Relaxed structures from a DFT study of As on Se's site in GeSe (Pnma)

They can include metastable forms and reference structures, such as a clean host or a free molecule. Learned potentials proposed many of the starting structures, and made any amorphous part.

A periodic cell (AsGe24Se23, charge -1), relaxed in r2SCAN+rVV10:
48
Lattice="0 -3.7969 -9.0978 0 -11.3908 0 -10.9665 0 -4.5489" pbc="T T T"
Se -9.255 -8.52 -11.476
Se -9.209 -12.321 -11.444
Se -9.19 -4.732 -11.448
Ge -6.795 -8.497 -10.801
Ge -6.732 -12.343 -10.716
Ge -6.695 -4.647 -10.712
Ge -1.329 -12.369 -9.583
Ge -1.34 -8.557 -9.597
Ge -1.353 -4.767 -9.591
Se -7.17 -10.38 -9.126
Se -7.159 -6.629 -9.119
Se -3.814 -12.367 -9.034
Se -3.812 -8.6 -9.006
Se -3.831 -4.82 -9.037
As -7.053 -2.807 -9.028
Ge -9.519 -2.83 -8.67
Ge -9.656 -10.437 -8.59
Ge -9.653 -6.632 -8.601
Ge -4.322 -2.911 -7.424
Ge -4.143 -10.508 -7.323
Ge -4.151 -6.711 -7.329
Se -9.359 -12.324 -6.923
Se -9.357 -8.53 -6.906
Se -9.378 -4.726 -6.929
Se -1.66 -6.666 -6.751
Se -1.729 -2.879 -6.752
Se -1.656 -10.463 -6.742
Ge -6.877 -12.291 -6.396
Ge -6.902 -4.685 -6.425
Ge -6.866 -8.497 -6.34
Ge -1.3 -12.393 -5.084
Ge -1.331 -8.555 -5.067
Ge -1.312 -4.735 -5.079
Se -7.149 -10.405 -4.661
Se -7.158 -6.594 -4.687
Se -7.142 -2.814 -4.721
Se -3.786 -12.386 -4.475
Se -3.804 -8.587 -4.478
Se -3.789 -4.793 -4.48
Ge -9.589 -10.431 -3.995
Ge -9.579 -6.654 -4.04
Ge -9.574 -2.808 -4.037
Ge -4.181 -10.507 -2.816
Ge -4.16 -6.694 -2.799
Ge -4.183 -2.899 -2.814
Se -1.696 -10.466 -2.167
Se -1.671 -6.676 -2.167
Se -1.693 -2.868 -2.175

A periodic cell (AsGe24Se23, charge +1), relaxed in r2SCAN+rVV10 with forces of up to 0.12 eV/Å left:
48
Lattice="0 -3.7969 -9.0978 0 -11.3908 0 -10.9665 0 -4.5489" pbc="T T T"
Ge -9.449 -6.469 -12.917
Se -9.298 -12.211 -11.614
Se -9.231 -8.475 -11.465
Se -8.984 -4.376 -11.225
Ge -6.856 -12.324 -10.927
Ge -6.758 -8.557 -10.74
Ge -6.135 -4.842 -10.526
Ge -1.398 -12.383 -9.592
Ge -1.364 -8.599 -9.568
Ge -1.385 -4.784 -9.611
As -7.547 -2.982 -9.54
Se -7.217 -10.489 -9.146
Se -3.867 -12.433 -9.02
Se -3.825 -8.634 -8.997
Se -7.122 -6.677 -9.041
Se -3.869 -4.815 -8.922
Ge -9.699 -10.419 -8.588
Ge -9.674 -6.596 -8.587
Ge -9.866 -2.817 -8.481
Ge -4.164 -10.539 -7.327
Ge -4.117 -6.794 -7.26
Ge -4.135 -2.877 -7.252
Se -9.426 -12.306 -6.862
Se -9.369 -8.495 -6.917
Se -1.665 -10.487 -6.786
Se -1.608 -6.687 -6.771
Se -9.438 -4.689 -6.842
Se -1.631 -2.899 -6.772
Ge -6.937 -12.261 -6.365
Ge -6.849 -8.444 -6.419
Ge -6.949 -4.572 -6.388
Ge -1.279 -12.376 -5.104
Ge -1.303 -8.591 -5.102
Ge -1.289 -4.773 -5.075
Se -7.113 -10.352 -4.698
Se -7.111 -6.511 -4.738
Se -7.099 -2.738 -4.617
Se -3.761 -12.43 -4.53
Se -3.788 -8.614 -4.514
Se -3.768 -4.827 -4.524
Ge -9.589 -6.527 -4.18
Ge -9.563 -10.403 -4.036
Ge -4.138 -10.534 -2.88
Ge -4.171 -2.953 -2.887
Ge -4.164 -6.726 -2.839
Se -1.703 -10.5 -2.185
Se -1.703 -6.691 -2.17
Se -1.743 -2.901 -2.135

A periodic cell (AsGe24Se23, net moment 1 μB), relaxed in r2SCAN+rVV10:
48
Lattice="0 -3.7969 -9.0978 0 -11.3908 0 -10.9665 0 -4.5489" pbc="T T T"
Se -9.127 -12.318 -11.47
Se -9.192 -8.513 -11.48
Se -9.131 -4.708 -11.461
Ge -6.731 -8.478 -10.767
Ge -6.666 -12.329 -10.684
Ge -6.651 -4.64 -10.68
Ge -1.36 -12.372 -9.614
Ge -1.36 -8.58 -9.608
Ge -1.364 -4.773 -9.607
Se -7.155 -10.374 -9.102
Se -7.167 -6.604 -9.092
Se -3.814 -12.41 -8.985
Se -3.81 -8.604 -8.979
Se -3.817 -4.811 -8.979
As -7.202 -2.794 -9.038
Ge -9.663 -10.403 -8.635
Ge -9.673 -6.616 -8.633
Ge -9.656 -2.801 -8.607
Ge -4.114 -10.522 -7.3
Ge -4.1 -6.728 -7.282
Ge -4.097 -2.928 -7.287
Se -9.425 -12.292 -6.928
Se -9.382 -8.505 -6.934
Se -9.416 -4.705 -6.933
Se -1.628 -10.487 -6.723
Se -1.605 -6.687 -6.722
Se -1.609 -2.877 -6.733
Ge -6.942 -4.61 -6.465
Ge -6.941 -12.312 -6.447
Ge -6.88 -8.465 -6.398
Ge -1.314 -12.378 -5.033
Ge -1.324 -8.582 -5.033
Ge -1.295 -4.763 -5.048
Se -7.131 -10.405 -4.734
Se -7.15 -6.556 -4.742
Se -7.156 -2.788 -4.738
Se -3.817 -12.405 -4.515
Se -3.824 -8.598 -4.509
Se -3.792 -4.803 -4.522
Ge -9.555 -10.421 -4.02
Ge -9.565 -6.642 -4.04
Ge -9.593 -2.811 -4.007
Ge -4.227 -2.919 -2.85
Ge -4.23 -10.515 -2.849
Ge -4.214 -6.706 -2.846
Se -1.758 -10.476 -2.176
Se -1.74 -6.683 -2.184
Se -1.758 -2.883 -2.164

A periodic cell (AsGe24Se23, charge +1), relaxed in r2SCAN+rVV10:
48
Lattice="0 -3.7969 -9.0978 0 -11.3908 0 -10.9665 0 -4.5489" pbc="T T T"
Se -9.399 -8.481 -11.568
Se -9.333 -12.287 -11.541
Se -9.438 -4.696 -11.497
Ge -6.912 -8.365 -11.011
Ge -6.866 -12.282 -10.836
Ge -7.186 -4.497 -10.536
Ge -1.33 -12.388 -9.596
Ge -1.327 -8.566 -9.61
Ge -1.381 -4.768 -9.595
Se -7.131 -10.281 -9.331
Se -7.266 -6.567 -9.193
Se -3.818 -8.603 -9.059
Se -3.868 -4.789 -9.056
Se -3.817 -12.406 -9.045
As -7.287 -2.478 -8.908
Ge -9.528 -10.499 -8.675
Ge -9.872 -3.03 -8.591
Ge -9.741 -6.75 -8.48
Ge -4.149 -10.502 -7.392
Ge -4.187 -6.712 -7.383
Ge -4.193 -2.91 -7.37
Se -8.796 -12.499 -7.201
Se -9.228 -8.653 -6.876
Se -9.336 -4.781 -6.856
Se -1.691 -10.485 -6.754
Se -1.711 -2.894 -6.751
Se -1.721 -6.673 -6.75
Ge -6.732 -8.492 -6.253
Ge -6.791 -4.662 -6.301
Ge -6.233 -12.261 -5.984
Ge -1.38 -12.381 -5.095
Ge -1.33 -8.575 -5.079
Ge -1.377 -4.782 -5.072
Se -7.154 -6.572 -4.631
Se -7.037 -10.371 -4.493
Se -3.791 -8.597 -4.476
Se -3.825 -4.807 -4.45
Se -7.096 -2.815 -4.536
Se -3.851 -12.39 -4.418
Ge -9.645 -6.63 -4.151
Ge -9.614 -2.796 -4.165
Ge -9.553 -10.392 -4.135
Ge -4.142 -6.732 -2.787
Ge -4.14 -10.448 -2.741
Ge -4.16 -2.946 -2.744
Se -1.646 -10.49 -2.195
Se -1.657 -6.686 -2.171
Se -1.667 -2.87 -2.202

A periodic cell (AsGe24Se23, charge +1), relaxed in r2SCAN+rVV10:
48
Lattice="0 -3.7969 -9.0978 0 -11.3908 0 -10.9665 0 -4.5489" pbc="T T T"
Ge -9.61 -6.608 -13.065
Se -9.066 -12.338 -11.469
Se -9.156 -8.525 -11.479
Se -9.069 -4.702 -11.445
Ge -6.696 -8.458 -10.752
Ge -6.615 -12.304 -10.636
Ge -6.57 -4.617 -10.623
Ge -1.358 -12.388 -9.623
Ge -1.331 -8.59 -9.612
Ge -1.364 -4.783 -9.601
Se -7.156 -10.345 -9.097
Se -7.156 -6.585 -9.077
Se -3.812 -12.432 -8.976
Se -3.782 -8.635 -8.978
Se -3.821 -4.819 -8.974
As -7.194 -2.758 -9.004
Ge -9.678 -10.382 -8.649
Ge -9.679 -6.598 -8.642
Ge -9.669 -2.795 -8.625
Ge -4.144 -10.538 -7.305
Ge -4.12 -6.749 -7.301
Ge -4.118 -2.94 -7.272
Se -9.43 -12.287 -6.959
Se -9.373 -8.495 -6.955
Se -9.407 -4.693 -6.953
Se -1.665 -10.472 -6.718
Se -1.629 -6.675 -6.708
Se -1.627 -2.876 -6.734
Ge -6.969 -12.357 -6.472
Ge -6.94 -4.63 -6.467
Ge -6.877 -8.49 -6.41
Ge -1.327 -12.372 -5.04
Ge -1.336 -8.575 -5.03
Ge -1.295 -4.754 -5.048
Se -7.139 -10.437 -4.782
Se -7.152 -6.562 -4.775
Se -7.175 -2.787 -4.769
Se -3.817 -12.406 -4.509
Se -3.839 -8.598 -4.517
Se -3.791 -4.811 -4.505
Ge -9.563 -10.442 -3.996
Ge -9.562 -6.67 -4.024
Ge -4.246 -10.511 -2.865
Ge -4.22 -2.925 -2.854
Ge -4.227 -6.72 -2.847
Se -1.777 -10.496 -2.174
Se -1.75 -6.686 -2.177
Se -1.766 -2.889 -2.163

A periodic cell (AsGe24Se23, net moment 1 μB), relaxed in r2SCAN+rVV10 with forces of up to 0.10 eV/Å left:
48
Lattice="0 -3.7969 -9.0978 0 -11.3908 0 -10.9665 0 -4.5489" pbc="T T T"
Se -9.154 -12.336 -11.453
Se -9.211 -8.525 -11.473
Se -9.145 -4.724 -11.46
Ge -6.744 -8.488 -10.793
Ge -6.693 -12.324 -10.711
Ge -6.66 -4.636 -10.715
Ge -1.331 -12.374 -9.6
Ge -1.334 -8.568 -9.606
Ge -1.359 -4.774 -9.595
Se -7.156 -10.375 -9.124
Se -7.154 -6.608 -9.132
As -7.119 -2.792 -9.06
Se -3.802 -12.399 -8.998
Se -3.795 -8.613 -8.986
Se -3.82 -4.819 -8.994
Ge -9.573 -2.814 -8.65
Ge -9.655 -10.414 -8.631
Ge -9.656 -6.609 -8.641
Ge -4.144 -10.524 -7.313
Ge -4.134 -6.73 -7.304
Ge -4.195 -2.927 -7.332
Se -9.379 -12.309 -6.957
Se -9.371 -4.714 -6.96
Se -9.367 -8.51 -6.949
Se -1.66 -10.472 -6.719
Se -1.645 -6.663 -6.72
Se -1.676 -2.877 -6.728
Ge -6.895 -12.314 -6.425
Ge -6.88 -8.488 -6.375
Ge -6.892 -4.668 -6.419
Ge -1.334 -12.378 -5.038
Ge -1.339 -8.56 -5.042
Ge -1.324 -4.742 -5.043
Se -7.161 -10.412 -4.717
Se -7.185 -6.588 -4.719
Se -7.16 -2.806 -4.733
Se -3.817 -12.39 -4.481
Se -3.82 -8.587 -4.481
Se -3.806 -4.804 -4.481
Ge -9.585 -10.438 -4.009
Ge -9.601 -6.657 -4.02
Ge -9.596 -2.823 -4.017
Ge -4.199 -10.5 -2.82
Ge -4.183 -6.706 -2.8
Ge -4.207 -2.907 -2.816
Se -1.721 -10.475 -2.173
Se -1.701 -6.681 -2.173
Se -1.727 -2.874 -2.17

A periodic cell (AsGe24Se23, net moment 1 μB), relaxed in r2SCAN+rVV10:
48
Lattice="0 -3.7969 -9.0978 0 -11.3908 0 -10.9665 0 -4.5489" pbc="T T T"
Se -9.236 -12.334 -11.457
Se -9.272 -8.53 -11.486
Se -9.221 -4.744 -11.466
Ge -6.79 -8.481 -10.907
Ge -6.765 -12.301 -10.819
Ge -6.725 -4.647 -10.835
Ge -1.295 -12.41 -9.591
Ge -1.331 -4.788 -9.582
Se -7.105 -10.37 -9.217
Se -7.104 -6.614 -9.225
As -6.97 -2.795 -9.164
Se -3.791 -12.383 -9.084
Se -3.755 -8.627 -9.053
Se -3.822 -4.859 -9.091
Ge -9.431 -2.823 -8.674
Ge -9.575 -10.437 -8.619
Ge -9.578 -6.625 -8.632
Ge -4.489 -2.937 -7.551
Ge -4.142 -10.528 -7.384
Ge -4.159 -6.742 -7.391
Se -9.239 -12.327 -6.96
Se -9.242 -8.526 -6.953
Se -9.246 -4.716 -6.973
Se -1.664 -10.504 -6.759
Se -1.676 -6.68 -6.763
Se -1.806 -2.905 -6.763
Ge -6.775 -12.299 -6.304
Ge -6.77 -8.515 -6.284
Ge -6.789 -4.722 -6.309
Ge -1.312 -12.441 -5.108
Ge -1.304 -8.582 -5.103
Ge -1.312 -4.738 -5.116
Se -7.157 -2.825 -4.663
Se -7.164 -10.415 -4.625
Se -7.172 -6.614 -4.642
Se -3.772 -12.42 -4.46
Se -3.761 -8.621 -4.469
Se -3.772 -4.839 -4.458
Ge -9.628 -2.832 -4.056
Ge -9.643 -10.449 -4.009
Ge -9.638 -6.659 -4.044
Ge -4.115 -10.539 -2.801
Ge -4.102 -6.749 -2.78
Ge -4.125 -2.941 -2.792
Se -1.639 -10.505 -2.179
Se -1.617 -6.714 -2.183
Se -1.641 -2.889 -2.186
Ge -1.276 -4.788 -0.53

A periodic cell (AsGe24Se23, charge -1), relaxed in r2SCAN+rVV10:
48
Lattice="0 -3.7969 -9.0978 0 -11.3908 0 -10.9665 0 -4.5489" pbc="T T T"
Ge -9.658 -14.236 -13.099
Se -9.238 -12.318 -11.469
Se -9.273 -8.542 -11.486
Se -9.232 -4.741 -11.457
Ge -6.731 -12.312 -10.832
Ge -6.793 -8.5 -10.836
Ge -6.719 -4.705 -10.832
Ge -1.319 -8.55 -9.585
Ge -1.371 -12.39 -9.534
Ge -1.412 -4.743 -9.531
Se -7.145 -10.398 -9.17
Se -7.168 -6.63 -9.168
As -7.028 -2.82 -9.188
Se -3.884 -12.326 -9.107
Se -3.907 -4.851 -9.097
Se -3.803 -8.587 -9.025
Ge -9.478 -2.826 -8.665
Ge -9.617 -10.445 -8.613
Ge -9.653 -6.644 -8.612
Ge -4.787 -2.9 -7.665
Ge -4.162 -10.499 -7.36
Ge -4.15 -6.702 -7.347
Se -9.332 -4.715 -6.955
Se -9.303 -12.339 -6.936
Se -9.309 -8.545 -6.924
Se -1.665 -10.477 -6.793
Se -1.654 -6.644 -6.785
Se -1.778 -2.866 -6.779
Ge -6.885 -4.712 -6.354
Ge -6.854 -12.293 -6.322
Ge -6.825 -8.515 -6.338
Ge -1.263 -12.423 -5.148
Ge -1.297 -8.559 -5.13
Ge -1.274 -4.675 -5.14
Se -7.144 -6.606 -4.676
Se -7.175 -2.831 -4.677
Se -7.169 -10.404 -4.645
Se -3.741 -12.394 -4.479
Se -3.743 -8.581 -4.472
Se -3.741 -4.792 -4.485
Ge -9.602 -6.658 -4.065
Ge -9.631 -2.827 -4.041
Ge -4.114 -10.516 -2.83
Ge -4.07 -6.683 -2.789
Ge -4.122 -2.907 -2.814
Se -1.659 -10.47 -2.146
Se -1.597 -6.686 -2.146
Se -1.649 -2.85 -2.149

A periodic cell (AsGe48Se47, charge -1), relaxed in r2SCAN+rVV10:
96
Lattice="-10.9665 0 9.0978 10.9665 0 9.0978 0 11.3908 9.0978" pbc="T T T"
Se -1.617 0.948 2.311
Ge -1.322 2.838 4.012
As 3.945 0.952 4.626
Ge 1.469 0.955 5.049
Ge 1.356 4.757 5.08
Ge -4.144 0.946 6.279
Se 1.587 2.866 6.788
Se 1.613 6.668 6.775
Se -1.651 0.945 6.868
Se -1.641 4.742 6.868
Ge 4.077 2.847 7.291
Ge -1.374 2.839 8.568
Ge -1.362 6.649 8.561
Se 3.85 0.951 9.001
Se 3.858 4.761 9.035
Se -7.111 0.952 9.066
Se -3.874 2.846 9.142
Se 7.116 2.84 9.137
Se -3.86 6.651 9.126
Ge 1.359 0.953 9.594
Ge 1.371 4.761 9.607
Ge 1.359 8.571 9.647
Ge -9.613 0.953 9.668
Ge -4.162 0.943 10.841
Ge 6.846 0.947 10.835
Ge -4.157 4.746 10.837
Ge 6.84 4.736 10.828
Ge -4.129 8.547 10.83
Se 1.628 2.849 11.3
Se 1.623 6.651 11.331
Se -1.645 0.944 11.407
Se -9.314 2.847 11.352
Se -1.635 4.744 11.4
Se -1.628 8.545 11.402
Se 1.65 10.448 11.351
Ge 4.123 2.849 11.891
Ge -6.848 6.632 11.911
Ge 4.117 6.662 11.91
Ge -6.794 2.788 12.005
Ge 4.169 10.508 12.003
Ge -1.355 2.842 13.101
Ge -1.351 6.644 13.094
Ge -1.324 10.446 13.109
Se 3.843 0.952 13.588
Se -3.861 2.87 13.641
Se 3.848 4.74 13.593
Se -7.112 4.764 13.633
Se 3.854 8.529 13.631
Se -7.115 8.554 13.591
Se 7.124 2.842 13.682
Se -3.854 6.649 13.678
Se 7.111 6.634 13.682
Se -3.843 10.442 13.68
Ge 1.337 0.95 14.18
Ge 1.348 4.735 14.173
Ge 1.357 8.541 14.181
Ge -4.317 0.946 15.271
Ge -4.136 4.745 15.373
Ge 6.83 4.738 15.38
Ge -4.135 8.544 15.376
Ge 6.829 8.538 15.374
Se -1.708 0.944 15.924
Se 1.621 2.841 15.877
Se -1.635 4.739 15.944
Se 1.612 6.628 15.873
Se 9.33 8.542 15.946
Se 1.591 10.434 15.886
Se -1.639 8.541 15.963
Ge 4.114 6.636 16.442
Ge -6.852 6.664 16.444
Ge 4.083 10.451 16.389
Ge 4.126 2.843 16.46
Ge -6.838 10.451 16.464
Ge -1.358 2.813 17.617
Ge 9.609 10.467 17.621
Ge -1.36 6.634 17.655
Ge -1.374 10.441 17.666
Se 3.854 4.743 18.147
Se 3.858 8.536 18.135
Se -3.858 6.633 18.224
Se -7.114 8.552 18.152
Se -3.874 10.434 18.239
Se 7.114 10.444 18.236
Ge 1.36 4.722 18.744
Ge 1.37 8.532 18.707
Ge -4.155 8.534 19.935
Se 1.625 6.641 20.428
Se 1.631 10.447 20.396
Se -1.627 4.739 20.501
Se -1.636 8.537 20.501
Ge 4.124 10.446 20.986
Ge -1.354 6.638 22.195
Ge -1.357 10.44 22.202
Se -3.863 10.413 22.739
Ge 1.352 8.561 23.27
Se 1.623 10.451 24.977

A periodic cell (AsGe48Se47, charge +1), relaxed in r2SCAN+rVV10:
96
Lattice="-10.9665 0 9.0978 10.9665 0 9.0978 0 11.3908 9.0978" pbc="T T T"
Se -1.641 0.971 2.294
Ge -1.362 2.873 3.983
As 3.392 0.728 4.066
Ge 1.317 4.795 5.133
Ge 1.06 0.979 5.259
Ge -4.169 0.983 6.257
Se 1.619 6.708 6.833
Se -1.655 0.988 6.872
Se 1.575 2.901 6.862
Se -1.632 4.773 6.873
Ge 4.068 2.843 7.349
Ge -1.37 2.885 8.579
Ge -1.353 6.674 8.569
Se 3.87 4.756 9.041
Se -7.126 1.022 9.058
Se 3.833 0.971 9.072
Se -3.877 2.877 9.133
Se 7.099 2.873 9.096
Se -3.847 6.663 9.152
Ge -9.623 1.031 9.649
Ge 1.337 0.989 9.639
Ge 1.364 4.808 9.622
Ge 1.59 8.766 9.858
Ge -4.119 0.963 10.798
Ge 6.826 0.98 10.813
Ge 6.827 4.766 10.806
Ge -4.11 8.574 10.838
Ge -4.146 4.769 10.856
Se -9.398 2.989 11.215
Se 1.609 2.9 11.323
Se 1.692 6.726 11.347
Se -1.635 0.972 11.389
Se -1.642 4.767 11.421
Se -1.598 8.591 11.408
Se 1.849 10.824 11.586
Ge -6.932 2.826 11.795
Ge 4.111 2.852 11.894
Ge -6.851 6.62 11.931
Ge 4.197 6.622 11.947
Ge -1.411 2.869 13.124
Ge -1.374 6.678 13.11
Ge -1.4 10.485 13.123
Se 3.836 0.963 13.602
Se -7.165 4.696 13.611
Se 3.852 4.731 13.611
Se -7.117 8.549 13.609
Se -3.925 2.845 13.685
Se 7.106 2.873 13.667
Se -3.877 6.677 13.655
Se 7.122 6.657 13.679
Se 3.948 8.478 13.685
Se -3.902 10.48 13.663
Ge 1.387 8.598 14.132
Ge 1.347 0.967 14.191
Ge 1.341 4.767 14.154
Ge -4.161 4.786 15.359
Ge 6.835 4.757 15.376
Ge -4.152 8.573 15.364
Ge -4.125 1.029 15.477
Ge 6.815 8.466 15.457
Se 1.62 6.688 15.82
Se -1.629 0.964 15.944
Se 1.615 2.878 15.874
Se -1.651 4.76 15.907
Se -1.645 8.569 15.912
Se 1.548 10.438 15.928
Se 9.319 8.563 15.953
Ge 4.122 2.897 16.438
Ge 4.128 6.692 16.412
Ge 4.047 10.502 16.426
Ge -6.843 6.668 16.45
Ge -6.829 10.514 16.459
Ge -1.361 2.88 17.628
Ge -1.35 6.66 17.6
Ge -1.345 10.451 17.633
Ge 9.584 10.459 17.67
Se 3.844 4.812 18.118
Se 3.859 8.594 18.112
Se -3.856 6.655 18.191
Se -7.01 8.599 18.178
Se -3.844 10.454 18.206
Se 7.085 10.466 18.217
Ge 1.343 4.872 18.627
Ge 1.354 8.58 18.72
Ge -4.085 8.547 19.886
Se 1.627 6.684 20.409
Se 1.609 10.47 20.434
Se -1.639 4.774 20.481
Se -1.6 8.559 20.484
Ge 4.113 10.449 20.999
Ge -6.01 10.319 21.339
Ge -1.311 10.461 22.136
Ge -1.34 6.65 22.199
Se -3.87 10.455 22.891
Ge 1.367 8.576 23.291
Se 1.636 10.461 24.992

A periodic cell (AsGe48Se47, charge -1), relaxed in r2SCAN+rVV10:
96
Lattice="-10.9665 0 9.0978 10.9665 0 9.0978 0 11.3908 9.0978" pbc="T T T"
Se -1.598 0.947 2.313
Ge -1.34 2.838 4.02
As 3.949 0.949 4.497
Ge 1.478 0.952 5.08
Ge 1.357 4.743 5.07
Ge 6.22 0.941 5.956
Ge -4.137 0.947 6.286
Se 1.607 2.849 6.796
Se 1.601 6.644 6.775
Se -1.636 0.944 6.877
Se -1.625 4.746 6.868
Ge 4.088 2.846 7.356
Ge -1.371 6.681 8.543
Ge -1.376 2.846 8.576
Se -7.105 0.951 9.066
Se 3.845 0.951 9.062
Se 7.119 2.831 9.12
Se -3.882 2.85 9.139
Se 3.869 4.751 9.057
Se -3.868 6.672 9.113
Ge -9.618 0.95 9.647
Ge 1.338 0.95 9.63
Ge 1.357 4.754 9.629
Ge 1.352 8.558 9.636
Ge -4.143 0.946 10.842
Ge 6.863 0.947 10.822
Ge 6.855 4.706 10.821
Ge -4.144 4.762 10.836
Ge -4.116 8.577 10.821
Se -9.323 2.844 11.342
Se 1.609 2.85 11.331
Se 1.621 6.647 11.339
Se 1.641 10.444 11.342
Se -1.635 0.945 11.413
Se -1.623 4.752 11.407
Se -1.61 8.556 11.403
Ge -6.798 2.846 11.928
Ge 4.116 2.836 11.916
Ge -6.835 6.644 11.921
Ge 4.125 6.649 11.921
Ge 4.165 10.45 11.92
Ge -1.405 2.83 13.133
Ge -1.357 6.653 13.1
Ge -1.341 10.446 13.12
Se 3.821 0.95 13.619
Se -3.929 2.909 13.574
Se 3.856 4.737 13.616
Se -7.105 4.763 13.629
Se 3.858 8.532 13.626
Se -7.107 8.552 13.617
Se 7.104 2.842 13.683
Se 7.098 6.626 13.684
Se -3.865 6.66 13.682
Se -3.863 10.446 13.679
Ge 1.287 0.948 14.228
Ge 1.347 4.737 14.181
Ge 1.354 8.548 14.172
Ge -4.128 4.738 15.363
Ge 6.84 4.736 15.391
Ge -4.125 8.549 15.385
Ge 6.834 8.547 15.364
Se -1.72 0.949 15.902
Se 1.612 2.851 15.904
Se -1.62 4.723 15.91
Se 1.6 6.642 15.874
Se 9.343 8.567 15.911
Se 1.611 10.442 15.893
Se -1.624 8.539 15.965
Ge -6.857 6.647 16.433
Ge 4.108 6.642 16.429
Ge 4.125 2.846 16.457
Ge -6.841 10.445 16.457
Ge 4.092 10.446 16.456
Ge -1.337 2.767 17.57
Ge -1.373 6.605 17.643
Ge 9.633 10.52 17.569
Ge -1.38 10.433 17.679
Se 3.858 4.759 18.14
Se -7.11 8.53 18.142
Se -3.869 6.613 18.212
Se 3.872 8.537 18.153
Se -3.884 10.431 18.24
Se 7.122 10.453 18.219
Ge 1.351 4.73 18.735
Ge 1.36 8.534 18.729
Ge -4.139 8.518 19.939
Se 1.628 6.64 20.436
Se 1.613 10.439 20.427
Se -1.607 4.731 20.504
Se -1.618 8.534 20.501
Ge 4.119 10.453 21.014
Ge -1.361 6.636 22.201
Ge -1.405 10.45 22.231
Se -3.931 10.372 22.668
Ge 1.348 8.551 23.277
Se 1.612 10.436 25.001

A periodic cell (AsGe24Se23, charge +1), relaxed in r2SCAN+rVV10 with forces of up to 0.16 eV/Å left:
48
Lattice="0 -3.7969 -9.0978 0 -11.3908 0 -10.9665 0 -4.5489" pbc="T T T"
Se -9.192 -12.293 -11.474
Se -9.245 -8.498 -11.495
Se -9.19 -4.723 -11.482
Ge -6.789 -8.453 -10.868
Ge -6.733 -4.582 -10.778
Ge -6.767 -12.276 -10.741
Ge -1.325 -12.355 -9.62
Ge -1.343 -8.556 -9.62
Ge -1.348 -4.754 -9.608
Se -7.144 -10.334 -9.178
Se -7.121 -6.565 -9.211
As -7.059 -2.757 -9.084
Se -3.801 -12.387 -9.009
Se -3.801 -8.593 -9.005
Se -3.818 -4.796 -9.023
Ge -9.536 -2.783 -8.667
Ge -9.633 -10.393 -8.602
Ge -9.604 -6.584 -8.635
Ge -4.242 -2.913 -7.366
Ge -4.175 -10.504 -7.344
Ge -4.184 -6.697 -7.35
Se -9.276 -12.289 -6.96
Se -9.263 -8.477 -6.951
Se -9.249 -4.675 -6.994
Se -1.708 -10.46 -6.713
Se -1.714 -6.652 -6.713
Se -1.728 -2.873 -6.707
Ge -6.799 -12.274 -6.34
Ge -6.787 -8.478 -6.286
Ge -6.772 -4.667 -6.338
Ge -1.342 -12.366 -5.036
Ge -1.364 -8.548 -5.047
Ge -1.353 -4.745 -5.036
Se -7.189 -10.396 -4.651
Se -7.207 -6.57 -4.674
Se -7.176 -2.786 -4.693
Se -3.821 -12.399 -4.478
Se -3.845 -8.593 -4.476
Se -3.839 -4.813 -4.452
Ge -9.636 -2.808 -4.055
Ge -9.641 -10.415 -4.002
Ge -9.652 -6.617 -4.045
Ge -4.204 -10.518 -2.813
Ge -4.222 -6.73 -2.789
Ge -4.222 -2.903 -2.8
Se -1.727 -10.462 -2.181
Se -1.741 -6.674 -2.175
Se -1.751 -2.861 -2.17

A periodic cell (AsGe24Se23, charge +1), relaxed in r2SCAN+rVV10 with forces of up to 0.10 eV/Å left:
48
Lattice="0 -3.7969 -9.0978 0 -11.3908 0 -10.9665 0 -4.5489" pbc="T T T"
Ge -9.696 -14.188 -13.08
Ge -9.712 -10.394 -13.096
Ge -9.702 -6.593 -13.112
Se -9.242 -12.282 -11.427
Se -9.284 -8.487 -11.445
Se -9.246 -4.695 -11.447
Ge -6.803 -8.427 -10.881
Ge -6.799 -12.256 -10.765
Ge -6.772 -4.569 -10.803
Ge -1.286 -4.796 -9.624
Se -7.119 -10.33 -9.193
Se -7.119 -6.545 -9.213
Se -3.766 -4.846 -9.053
As -7.01 -2.742 -9.129
Se -3.763 -12.404 -9.044
Se -3.75 -8.624 -9.03
Ge -9.493 -2.776 -8.651
Ge -9.61 -10.387 -8.614
Ge -9.606 -6.58 -8.628
Ge -4.345 -2.947 -7.465
Ge -4.151 -10.534 -7.372
Ge -4.163 -6.736 -7.378
Se -9.271 -12.282 -6.96
Se -9.274 -8.478 -6.954
Se -9.26 -4.678 -6.978
Se -1.686 -10.497 -6.714
Se -1.693 -6.694 -6.718
Se -1.778 -2.903 -6.724
Ge -6.803 -12.26 -6.265
Ge -6.807 -8.466 -6.258
Ge -6.799 -4.675 -6.258
Ge -1.347 -12.424 -5.057
Ge -1.346 -4.759 -5.072
Ge -1.343 -8.585 -5.044
Se -7.23 -10.373 -4.61
Se -7.241 -6.573 -4.616
Se -7.227 -2.78 -4.63
Se -3.824 -12.438 -4.476
Se -3.825 -8.643 -4.483
Se -3.828 -4.854 -4.467
Ge -4.162 -10.561 -2.807
Ge -4.184 -6.777 -2.807
Ge -4.175 -2.956 -2.802
Se -1.68 -10.504 -2.197
Se -1.698 -6.715 -2.201
Se -1.688 -2.904 -2.197
Ge -1.283 -4.805 -0.55
Ge -1.282 -8.606 -0.535
